Relaxed structures: BaPdAlSi2

Films of BaPdAlSi2 with (100) faces were cut to different thicknesses. Each has the bulk's composition, and bare surfaces. The in-plane lattice was held at the bulk's, and all atoms relaxed.

BaPdAlSi2 (I-4m2), relaxed in PBEsol (VASP):
{"group": "I-4m2", "cell": {"a": 4.284, "c": 10.631}, "sites": [["Al", "2d", 0, 0.5, 0.75], ["Ba", "2a", 0, 0, 0], ["Pd", "2c", 0, 0.5, 0.25], ["Si", "4e", 0, 0, 0.38]]}

The (100) surface of BaPdAlSi2 (I-4m2), 4.3 Å film, relaxed in r2SCAN (VASP):
10
Lattice="4.3333 0 0 0 10.7177 0 0 0 15.1418" pbc="T T F"
Ba 2.167 5.23 6.089
Al 0 8.248 6.518
Si 2.167 9.598 6.537
Si 2.167 1.268 6.657
Pd 0 2.45 6.942
Pd 2.167 7.809 8.2
Si 0 6.626 8.485
Al 2.167 2.889 8.624
Si 0 4.239 8.605
Ba 0 10.589 9.053

The (100) surface of BaPdAlSi2 (I-4m2), 4.3 Å film, relaxed in PBEsol (VASP):
10
Lattice="4.2836 0 0 0 10.6307 0 0 0 15.1418" pbc="T T F"
Ba 2.142 5.154 6.148
Al 0 8.158 6.467
Si 2.142 9.532 6.499
Si 2.142 1.285 6.647
Pd 0 2.447 6.968
Pd 2.142 7.763 8.174
Si 0 6.601 8.495
Si 0 4.217 8.643
Al 2.142 2.843 8.675
Ba 0 10.469 8.993

The (100) surface of BaPdAlSi2 (I-4m2), 6.4 Å film, relaxed in r2SCAN (VASP):
15
Lattice="4.3333 0 0 0 10.7177 0 0 0 17.2835" pbc="T T F"
Ba 2.167 5.286 6.189
Si 2.167 1.296 6.389
Al 0 8.138 6.425
Si 2.167 9.48 6.516
Pd 0 2.559 6.847
Al 2.167 2.677 8.642
Si 0 4.21 8.642
Si 0 6.695 8.642
Pd 2.167 7.954 8.642
Ba 0 10.687 8.642
Pd 0 2.559 10.437
Si 2.167 9.48 10.768
Si 2.167 1.296 10.894
Al 0 8.138 10.858
Ba 2.167 5.286 11.094

The (100) surface of BaPdAlSi2 (I-4m2), 6.4 Å film, relaxed in PBEsol (VASP):
15
Lattice="4.2836 0 0 0 10.6307 0 0 0 17.2835" pbc="T T F"
Ba 2.142 5.236 6.246
Si 2.142 1.29 6.39
Al 0 8.06 6.455
Si 2.142 9.414 6.554
Pd 0 2.539 6.841
Al 2.142 2.65 8.642
Si 0 4.176 8.642
Si 0 6.63 8.642
Pd 2.142 7.901 8.642
Ba 0 10.611 8.642
Pd 0 2.539 10.442
Si 2.142 9.414 10.729
Al 0 8.06 10.828
Si 2.142 1.29 10.893
Ba 2.142 5.236 11.038

The (100) surface of BaPdAlSi2 (I-4m2), 8.6 Å film, relaxed in r2SCAN (VASP):
20
Lattice="4.3333 0 0 0 10.7177 0 0 0 19.4253" pbc="T T F"
Ba 2.167 5.338 6.158
Si 2.167 1.24 6.385
Al 0 8.183 6.438
Si 2.167 9.464 6.567
Pd 0 2.481 6.773
Si 0 4.14 8.525
Si 0 6.704 8.513
Al 2.167 2.662 8.563
Ba 0 10.7 8.712
Pd 2.167 8.034 8.773
Pd 0 2.676 10.652
Ba 2.167 5.342 10.713
Si 2.167 1.345 10.912
Al 0 8.021 10.862
Si 2.167 9.499 10.9
Pd 2.167 7.84 12.652
Si 0 4.105 12.858
Al 2.167 2.824 12.987
Si 0 6.599 13.041
Ba 0 10.697 13.267

The (100) surface of BaPdAlSi2 (I-4m2), 8.6 Å film, relaxed in PBEsol (VASP):
20
Lattice="4.2836 0 0 0 10.6307 0 0 0 19.4253" pbc="T T F"
Ba 2.142 5.279 6.223
Si 2.142 1.247 6.399
Al 0 8.095 6.457
Si 2.142 9.392 6.607
Pd 0 2.476 6.802
Si 0 6.632 8.533
Al 2.142 2.64 8.597
Si 0 4.121 8.564
Ba 0 10.617 8.707
Pd 2.142 7.968 8.77
Pd 0 2.653 10.656
Ba 2.142 5.302 10.718
Al 0 7.955 10.828
Si 2.142 1.317 10.892
Si 2.142 9.437 10.862
Pd 2.142 7.791 12.624
Si 0 4.077 12.818
Al 2.142 2.78 12.968
Si 0 6.563 13.026
Ba 0 10.594 13.202
